VWS4 (Amm2)

This crystal was built from NbWS4 (Amm2) by replacing Nb by V.

How was it computed?
Structure relaxed by r2SCAN+D3(BJ) in our DFT code. Also run on that structure: LDA (GPAW). Relaxed separately: rVV10 (our DFT code).

Computing times, on virtual CPUs of a shared AMD EPYC server
Method | k-points | One run
r2SCAN+D3(BJ) (our DFT code) | 3×12×12 | 1.9 min on 1 CPU
rVV10 (our DFT code) | 3×12×12 | 70 s on 1 CPU
LDA (GPAW) | 3×12×12 | not given
r2SCAN+SOC (VASP) | 3×12×12 | not given
r2SCAN+rVV10 (VASP) | 3×12×12 | not given
HSE06+D3(BJ) (our DFT code) | 3×10×10 | 55 s on 6 CPUs
PBEsol+DMFT (w2dynamics) | 12×12×4 | not given
One run is the wall time to compute the 6-atom cell from scratch, at fixed geometry with those k-points, plus any analysis of its bands, orbitals and charges, which differs between methods. DMFT's k-points and times are for primitive cells, which can have fewer atoms, and one run covers its bands and all the iterations of its loop.

r2SCAN+D3(BJ) tends to overstate a metal's moments. The formation energy's elemental references include the S8 molecule. The density of states is a broadened average over interpolated bands, and can be 20% or more from the value at the Fermi level itself. Bulk VWS4 was computed with parallel spins. At its relaxed geometry under rVV10, the lower of two antiparallel starts ends within 15 meV per magnetic atom, so the true order is left open.

Where are the atoms?
data_VWS4
_symmetry_space_group_name_H-M 'Amm2'
_symmetry_Int_Tables_number 38
_cell_length_a 12.343
_cell_length_b 3.176
_cell_length_c 5.478
_cell_angle_alpha 90
_cell_angle_beta 90
_cell_angle_gamma 90
loop_
_atom_site_label
_atom_site_fract_x
_atom_site_fract_y
_atom_site_fract_z
S1 0.1196 0 0.3313
S2 0.3738 0 0.8353
V1 0 0 0.9975
W1 0.5 0 0.5016

What does the calculation predict?
Formation energy (eV/atom): r2SCAN+D3(BJ) gives −1.052, rVV10 gives −0.942
Spin moment per atom (μB): r2SCAN+D3(BJ) gives 0.16, rVV10 gives 0.14, LDA gives 0.00
Volume per atom (Å³): r2SCAN+D3(BJ) gives 17.89, rVV10 gives 18.40
Density of states at E_F (states/eV per atom): r2SCAN+D3(BJ) gives 0.17, rVV10 gives 0.28, LDA gives 0.53

It has no band gap in r2SCAN+D3(BJ), and the states at the Fermi level are mainly V d. Dynamical mean-field theory (PBEsol+DMFT in w2dynamics; U = 4.9 eV and J = 0.64 eV on V d; a static U of 3 eV on S p) describes the paramagnet at 600 K. Such results depend on U and J, and some true Mott insulators stay metals. The paramagnet is a metal whose quasiparticles are damped, so its mass enhancement is rough. It has a mass enhancement of 1.4 and no large unscreened d moment.

What is known of its stability?
At 0 K, r2SCAN+D3(BJ) finds a vibration that is very soft or unstable. The hybrid HSE06+D3(BJ) in our DFT code relaxes the crystal into a higher symmetry, or very nearly so.